Magnetic moments of TmFe8CoGe2 (I41/amd)

The starting structure is that of EuCo9Si2 (I41/amd), with Eu replaced by Tm, the Co on one of its sites replaced by Fe, and Si replaced by Ge.

VASP relaxed the atoms and the lattice in PBE, with PBE PAW potentials (Fe_pv, Co, Ge_d, Tm_3), a 520 eV cutoff, Gaussian smearing of 0.1 eV and 5×5×5 k-points along the computed cell's own vectors. The spins are collinear and spin–orbit coupling is left out, so no moment has an orbital part. An atom's moment is the part within a sphere round it, so the atoms' moments needn't add up to the cell's. In a test, such moments on V to Ni lay typically 0.2 to 0.4 μB from measured ordered moments.

Computing times, on virtual CPUs of a shared server
Method | k-points | Work | Runs | Total CPU time
PBE (VASP) | 5×5×5 | 1 cell of 24 atoms, relaxed | 2 | 3.3 h
A total includes any relaxation, mostly from another method's geometry, and further runs for band edges, spin states, other properties or references, whose cells and meshes can differ.

The 4f electrons of Tm are frozen in the core, as in Tm³⁺, so no computed moment includes theirs. By Hund's rules the free ion has 7 μB, from spin and orbit together, and a crystal's field can lower that. The PBE formation energy is against the pure elements, each relaxed by the same method, and has no fitted corrections. In a test on known compounds, such values lay typically 0.05 eV per atom from measured enthalpies, and over 0.18 in one case of ten. It doesn't show whether the crystal is stable against other compounds.

The crystal is tetragonal (I41/amd). Its 24-atom cell in fractional coordinates:
a, b, c = 7.778, 7.778, 7.778 Å; α, β, γ = 99.4°, 99.4°, 132.33°
Fe 0.0061 0.6771 0.0822
Fe 0.5949 0.6771 0.671
Fe 0.4271 0.2561 0.5822
Fe 0.6739 0.2561 0.829
Fe 0.0061 0.9239 0.329
Fe 0.5949 0.9239 0.9178
Fe 0.4271 0.8449 0.171
Fe 0.6739 0.8449 0.4178
Fe 0.7439 0.5729 0.4178
Fe 0.1551 0.5729 0.829
Fe 0.3229 0.9939 0.9178
Fe 0.0761 0.9939 0.671
Fe 0.7439 0.3261 0.171
Fe 0.1551 0.3261 0.5822
Fe 0.3229 0.4051 0.329
Fe 0.0761 0.4051 0.0822
Co 0.75 0.25 0.5
Co 0 0 0
Ge 0.875 0.625 0.75
Ge 0.375 0.125 0.25
Ge 0.875 0.125 0.75
Ge 0.875 0.125 0.25
Tm 0.5 0.5 0
Tm 0.25 0.75 0.5

Spin moments in μB, without the 4f electrons of Tm, in the same order of atoms:
PBE: 2.17 2.17 2.17 2.17 2.17 2.17 2.17 2.17 2.17 2.17 2.17 2.17 2.17 2.17 2.17 2.17 1.27 1.27 −0.13 −0.13 −0.13 −0.13 −0.32 −0.32

Net spin moment of the 24-atom cell, without the 4f electrons of Tm: PBE gives 35.69 μB
Formation energy: PBE gives −0.117 eV/atom
Volume: PBE gives 13.26 Å³ per atom

In PBE the state given has parallel spins, and no gap or one of under 0.1 eV. Its spins started with sizes of 3 μB on Fe and 2.5 μB on Co. The crystal was relaxed from a start with parallel spins. No other order was tried, so the true one is left open. The relaxation kept the symmetry of the atoms and their starting spins. Any distortions of under 0.02 Å were then averaged out.